Relaxed structures: Sn3PtTe8

Films of Sn3PtTe8 with (10-10) faces were cut to different thicknesses. Each has the bulk's composition, and bare surfaces. Indices refer to the conventional cell of the ordered crystal (P-3m1). The in-plane lattice was held at the bulk's, and all atoms relaxed.

Sn3PtTe8 (P-3m1), relaxed in PBE:
{"group": "P-3m1", "cell": {"a": 4.216, "c": 23.538}, "sites": [["Pt", "1b", 0, 0, 0.5], ["Sn", "1a", 0, 0, 0], ["Sn", "2c", 0, 0, 0.2585], ["Te", "2d", "1/3", "2/3", 0.1822], ["Te", "2d", "1/3", "2/3", 0.4451], ["Te", "2d", "1/3", "2/3", 0.6649], ["Te", "2d", "1/3", "2/3", 0.923]]}

The (10-10) surface of Sn3PtTe8 (P-3m1), 3.7 Å film, relaxed in PBE:
12
Lattice="4.216 0 0 0 23.5404 0 0 0 15.4687" pbc="T T F"
Te 0 15.323 6.359
Te 0 18.66 6.734
Te 0 10.242 7.149
Sn 2.108 6.616 7.418
Te 0 21.396 7.615
Sn 2.108 0 7.734
Pt 2.108 11.77 7.734
Te 0 2.144 7.854
Sn 2.108 16.924 8.051
Te 0 13.298 8.319
Te 0 4.881 8.735
Te 0 8.217 9.11

The (10-10) surface of Sn3PtTe8 (P-3m1), 7.4 Å film, relaxed in PBE:
24
Lattice="4.216 0 0 0 23.5404 0 0 0 19.1716" pbc="T T F"
Te 0 4.995 5.229
Te 0 10.798 6.833
Te 0 20.999 6.915
Sn 2.108 5.563 7.061
Te 0 15.787 7.113
Te 0 8.028 7.962
Pt 2.108 11.974 7.993
Sn 2.108 22.924 8.005
Te 0 1.619 8.44
Sn 2.108 17.073 8.712
Te 0 13.34 8.982
Te 0 19.558 9.407
Te 2.108 3.982 9.765
Te 2.108 10.201 10.189
Sn 0 6.467 10.46
Te 2.108 21.922 10.732
Sn 0 0.616 11.167
Pt 0 11.567 11.179
Te 2.108 15.513 11.21
Te 2.108 7.753 12.059
Sn 0 17.977 12.111
Te 2.108 2.541 12.257
Te 2.108 12.742 12.338
Te 2.108 18.545 13.943

The (10-10) surface of Sn3PtTe8 (P-3m1), 11.1 Å film, relaxed in PBE:
36
Lattice="4.216 0 0 0 23.5404 0 0 0 22.8746" pbc="T T F"
Te 0 16.499 5.985
Te 0 22.256 6.193
Te 0 3.601 6.535
Te 0 9.823 6.949
Sn 2.108 5.586 7.43
Sn 2.108 17.424 7.664
Sn 2.108 23.378 7.767
Pt 2.108 11.159 8.032
Te 0 7.652 8.779
Te 0 12.629 8.857
Te 0 1.937 8.959
Te 0 19.42 9.008
Te 2.108 15.585 9.984
Te 2.108 4.352 10.108
Te 2.108 21.654 10.201
Te 2.108 10.203 10.612
Sn 0 17.459 11.277
Sn 0 0 11.437
Pt 0 11.77 11.437
Sn 0 6.081 11.598
Te 2.108 13.338 12.263
Te 2.108 1.886 12.674
Te 2.108 19.189 12.767
Te 2.108 7.955 12.891
Te 0 4.12 13.866
Te 0 21.603 13.916
Te 0 10.911 14.018
Te 0 15.888 14.096
Pt 2.108 12.381 14.843
Sn 2.108 0.162 15.107
Sn 2.108 6.116 15.21
Sn 2.108 17.955 15.445
Te 0 13.718 15.925
Te 0 19.94 16.339
Te 0 1.284 16.682
Te 0 7.042 16.89
